Computed properties of ZrTiTa4Mo6 (C2/m)

ZrTiTa4Mo6 was derived from TiV2Mo3 (Cmmm) by replacing 50% of the Ti by Zr in an ordered pattern, then replacing V by Ta.

r2SCAN: meta-GGA DFT, gave the structure
PBEsol: plane-wave DFT, relaxed for itself
PET-OMat-S: machine-learned potential, relaxed for itself

Computing times, on virtual CPUs of a shared AMD EPYC server
Method | k-points | One run
r2SCAN | 6×6×5 | 1.8 min on 1 CPU
PBEsol | 6×6×5 | 72 s on 1 CPU
r2SCAN+SOC | 6×6×5 | 1.7 min on 4 CPUs
PET-OMat-S | n/a | under 1 s on 1 CPU
One run is the wall time to compute the 12-atom cell from scratch, at fixed geometry with those k-points, plus any analysis of its bands, orbitals and charges, which differs between methods.

The density of states is a broadened average over interpolated bands, and can be 20% or more from the value at the Fermi level itself.

The crystal is monoclinic, C2/m (No. 12), with a = 9.103 Å, b = 6.435 Å, c = 7.237 Å, β = 108.4°. Its sites are Zr 2a (0, 0, 0); Ti 2b (0, 1/2, 0); Ta 4i (0.168, 0, 0.667), 4i (0.335, 0, 0.333); Mo 4e (1/4, 1/4, 0), 8j (0.084, 0.252, 0.338).

Property | r2SCAN | PBEsol | PET-OMat-S
Formation energy (eV/atom) | −0.100 | −0.114 | −0.108
Volume per atom (Å³) | 16.76 | 16.39 | 16.95
Bulk modulus (GPa) | n/a | 219 | 196
Density of states within 0.4 eV of E_F (states/eV per atom) | 1.01 | 1.00 | n/a
Shear modulus (GPa) | n/a | 53 | 40
Debye temperature from elasticity (K) | n/a | 277 | 241
Highest phonon at Γ (cm⁻¹) | 249 | 255 | 243

It has no band gap in r2SCAN.

At 0 K, r2SCAN finds no imaginary vibration at the zone centre.